Trigonal Ca3MnVO6 from first principles

The starting structure is that of Ca3CoRhO6 (R-3c), with Rh replaced by V, and Co replaced by Mn.

VASP relaxed the atoms and the lattice in PBE+U, with PBE PAW potentials (O, Ca_pv, V_pv, Mn_pv), a 520 eV cutoff, Gaussian smearing of 0.05 eV, U = 3.25 eV on V d, U = 3.9 eV on Mn d and 4×4×4 k-points along the computed cell's own vectors. r2SCAN was run once at that geometry, with no U, from the same starting spins. The spins are collinear and spin–orbit coupling is left out, so no moment has an orbital part. An atom's moment is the part within a sphere round it, so the atoms' moments needn't add up to the cell's. In a test, such moments on V to Ni lay typically 0.2 to 0.4 μB from measured ordered moments. In a test, a search of spin orders like the one below ended with antiparallel spins for three in four known antiferromagnets, and with parallel ones for seven in eight ferromagnets.

Computing times, on virtual CPUs of a shared Intel Xeon server
Method | k-points | Work | Runs | Total CPU time
PBE+U (VASP) | 4×4×4 | 1 cell of 22 atoms, relaxed | 7 | 95 min
r2SCAN (VASP) | 4×4×4 | 1 cell of 22 atoms, fixed geometry | 1 | 34 min
A total includes any relaxation, mostly from another method's geometry, and further runs for band edges, spin states, other properties or references, whose cells and meshes can differ.

The PBE+U formation energy is against the pure elements, each relaxed by the same method but with no U on V or Mn. It includes the fitted corrections of Wang et al. (2021) that the Materials Project uses: −0.687 eV for each O, −1.700 eV for each V and −1.668 eV for each Mn. In a test on known compounds, such values lay typically 0.05 eV per atom from measured enthalpies, and over 0.18 in one case of ten. It doesn't show whether the crystal is stable against other compounds.

The crystal is trigonal, R-3c (No. 167, hexagonal axes), with a = 9.348 Å, c = 10.803 Å. These and the sites are of the conventional cell, and the computed one has 22 atoms.

Element | Site | Position | Spin moment in PBE+U (μB) | Spin moment in r2SCAN (μB)
O | 36f | 0.1837, 0.1553, 0.1059 | 0.03 | 0.04
Ca | 18e | 0, 0.6434, 1/4 | 0.01 | 0.01
V | 6b | 0, 0, 0 | −0.92 | −0.83
Mn | 6a | 0, 0, 1/4 | 4.54 | 4.40

Property | Method and value
Net spin moment of the 22-atom cell | PBE+U gives 8.00 μB, r2SCAN gives 8.01 μB
Formation energy | PBE+U gives −2.897 eV/atom
Volume | PBE+U gives 12.39 Å³ per atom

In PBE+U the state given has antiparallel spins that don't cancel, and a gap at the computed k-points. Its spins started with sizes of 3 μB on V and 5 μB on Mn. The crystal was first relaxed from a start with parallel spins, and two other patterns of signs were then tried at that geometry. The lower lay 193 meV per atom of Mn or V below the first state, so it was relaxed in its turn and is the one given. The first had parallel spins, with a net moment of 12.00 μB for this cell. An order that wasn't tried may lie lower. The relaxation kept the symmetry of the atoms and their starting spins. Any distortions of under 0.02 Å were then averaged out.